Relaxed structures: GaLuO3

In GaLuO3, a fraction x of the Ga atoms was replaced by In. Every composition used one cell of 10 atoms with 2 of these sites, and the atoms and the lattice relaxed.

GaLuO3 (Cmcm), relaxed in HSE06 (VASP):
{"group": "Cmcm", "cell": {"a": 3.049, "b": 9.746, "c": 7.081}, "sites": [["Ga", "4a", 0, 0, 0], ["Lu", "4c", 0, 0.2556, 0.75], ["O", "4c", 0, 0.0787, 0.25], ["O", "8f", 0, 0.3634, 0.0568]]}

GaLuO3 (Cmcm), relaxed in r2SCAN (VASP):
{"group": "Cmcm", "cell": {"a": 3.046, "b": 9.731, "c": 7.087}, "sites": [["Ga", "4a", 0, 0, 0], ["Lu", "4c", 0, 0.2548, 0.75], ["O", "4c", 0, 0.0792, 0.25], ["O", "8f", 0, 0.363, 0.0567]]}

InGaLu2O6 (C2/m), relaxed in PBEsol (VASP):
{"group": "C2/m", "cell": {"a": 10.035, "b": 3.107, "c": 7.207, "beta": 91.45}, "sites": [["Ga", "2c", 0, 0, 0.5], ["In", "2a", 0, 0, 0], ["Lu", "4i", 0.2458, 0.5, 0.7404], ["O", "4i", 0.0888, 0, 0.7358], ["O", "4i", 0.1363, 0.5, 0.4398], ["O", "4i", 0.1484, 0.5, 0.0624]]}

InGaLu2O6 (C2/m), relaxed in r2SCAN (VASP):
{"group": "C2/m", "cell": {"a": 10.05, "b": 3.111, "c": 7.248, "beta": 91.48}, "sites": [["Ga", "2c", 0, 0, 0.5], ["In", "2a", 0, 0, 0], ["Lu", "4i", 0.2454, 0.5, 0.7403], ["O", "4i", 0.0879, 0, 0.7361], ["O", "4i", 0.1353, 0.5, 0.4403], ["O", "4i", 0.1474, 0.5, 0.0636]]}

InLuO3 (Cmcm), relaxed in HSE06 (VASP):
{"group": "Cmcm", "cell": {"a": 3.158, "b": 10.368, "c": 7.402}, "sites": [["In", "4a", 0, 0, 0], ["Lu", "4c", 0, 0.2538, 0.75], ["O", "4c", 0, 0.0971, 0.25], ["O", "8f", 0, 0.3567, 0.0649]]}

InLuO3 (Cmcm), relaxed in PBEsol (VASP):
{"group": "Cmcm", "cell": {"a": 3.151, "b": 10.365, "c": 7.353}, "sites": [["In", "4a", 0, 0, 0], ["Lu", "4c", 0, 0.253, 0.75], ["O", "4c", 0, 0.0985, 0.25], ["O", "8f", 0, 0.3546, 0.0643]]}

InLuO3 (Cmcm), relaxed in r2SCAN (VASP):
{"group": "Cmcm", "cell": {"a": 3.159, "b": 10.378, "c": 7.396}, "sites": [["In", "4a", 0, 0, 0], ["Lu", "4c", 0, 0.2533, 0.75], ["O", "4c", 0, 0.0975, 0.25], ["O", "8f", 0, 0.3556, 0.0648]]}
